Relaxed structures: GaAl2As2P

One point defect at a time was put into GaAl2As2P: As-on-Al antisite (next to 3 As and 1 P); P-on-Ga antisite. The perfect cell has 24 atoms. Its lattice was held, and the atoms relaxed.

A neutral As-on-Al antisite (next to 3 As and 1 P) in GaAl2As2P (P3m1), 24-atom cell, relaxed in r2SCAN:
{"group": "P3m1", "cell": {"a": 7.931, "c": 9.706}, "sites": [["Al", "1c", "2/3", "1/3", 0.9899], ["Al", "3d", 0.0022, 0.5011, 0.6737], ["Al", "3d", 0.1675, 0.335, 0.9964], ["As", "1a", 0, 0, 0.673], ["As", "1b", "1/3", "2/3", 0.5884], ["As", "1c", "2/3", "1/3", 0.2406], ["As", "3d", 0.1681, 0.3362, 0.2486], ["As", "3d", 0.3487, 0.1744, 0.5798], ["Ga", "1b", "1/3", "2/3", 0.3378], ["Ga", "3d", 0.335, 0.1675, 0.3287], ["P", "1a", 0, 0, 0.9371], ["P", "3d", 0.0008, 0.5004, 0.9172]]}

A neutral As-on-Al antisite (next to 3 As and 1 P) in GaAl2As2P (P3m1), 24-atom cell, relaxed in r2SCAN+D4:
{"group": "P3m1", "cell": {"a": 7.904, "c": 9.672}, "sites": [["Al", "1c", "2/3", "1/3", 0.9897], ["Al", "3d", 0.0025, 0.5013, 0.6748], ["Al", "3d", 0.1674, 0.3348, 0.9961], ["As", "1a", 0, 0, 0.6701], ["As", "1b", "1/3", "2/3", 0.588], ["As", "1c", "2/3", "1/3", 0.2411], ["As", "3d", 0.1677, 0.3355, 0.2483], ["As", "3d", 0.3499, 0.175, 0.5807], ["Ga", "1b", "1/3", "2/3", 0.3369], ["Ga", "3d", 0.3348, 0.1674, 0.3293], ["P", "1a", 0, 0, 0.9329], ["P", "3d", 0.0008, 0.5004, 0.918]]}

A neutral P-on-Ga antisite in GaAl2As2P (P3m1), 24-atom cell, relaxed in r2SCAN:
{"group": "P3m1", "cell": {"a": 7.931, "c": 9.706}, "sites": [["Al", "1b", "1/3", "2/3", 0.995], ["Al", "1c", "2/3", "1/3", 0.6693], ["Al", "3d", 0.167, 0.3339, 0.6744], ["Al", "3d", 0.3342, 0.1671, 0.9909], ["As", "1a", 0, 0, 0.5947], ["As", "1b", "1/3", "2/3", 0.2474], ["As", "3d", 0.0009, 0.5005, 0.5869], ["As", "3d", 0.34, 0.17, 0.2439], ["Ga", "3d", 0.0026, 0.5013, 0.336], ["P", "1a", 0, 0, 0.3283], ["P", "1c", "2/3", "1/3", 0.913], ["P", "3d", 0.1674, 0.3347, 0.9187]]}

A neutral P-on-Ga antisite in GaAl2As2P (P3m1), 24-atom cell, relaxed in PBEsol:
{"group": "P3m1", "cell": {"a": 7.923, "c": 9.692}, "sites": [["Al", "1b", "1/3", "2/3", 0.9918], ["Al", "1c", "2/3", "1/3", 0.6716], ["Al", "3d", 0.167, 0.334, 0.6729], ["Al", "3d", 0.3342, 0.1671, 0.9921], ["As", "1a", 0, 0, 0.5854], ["As", "1b", "1/3", "2/3", 0.2453], ["As", "3d", 0.0004, 0.5002, 0.587], ["As", "3d", 0.3392, 0.1696, 0.2472], ["Ga", "3d", 0.0039, 0.502, 0.3362], ["P", "1a", 0, 0, 0.331], ["P", "1c", "2/3", "1/3", 0.9157], ["P", "3d", 0.1664, 0.3327, 0.9176]]}

A neutral P-on-Ga antisite in GaAl2As2P (P3m1), 24-atom cell, relaxed in r2SCAN+D4:
{"group": "P3m1", "cell": {"a": 7.904, "c": 9.672}, "sites": [["Al", "1b", "1/3", "2/3", 0.9947], ["Al", "1c", "2/3", "1/3", 0.6695], ["Al", "3d", 0.167, 0.3339, 0.6743], ["Al", "3d", 0.3341, 0.1671, 0.991], ["As", "1a", 0, 0, 0.5936], ["As", "1b", "1/3", "2/3", 0.2472], ["As", "3d", 0.0009, 0.5004, 0.5869], ["As", "3d", 0.3401, 0.17, 0.2442], ["Ga", "3d", 0.0027, 0.5013, 0.336], ["P", "1a", 0, 0, 0.3286], ["P", "1c", "2/3", "1/3", 0.9133], ["P", "3d", 0.1673, 0.3345, 0.9187]]}
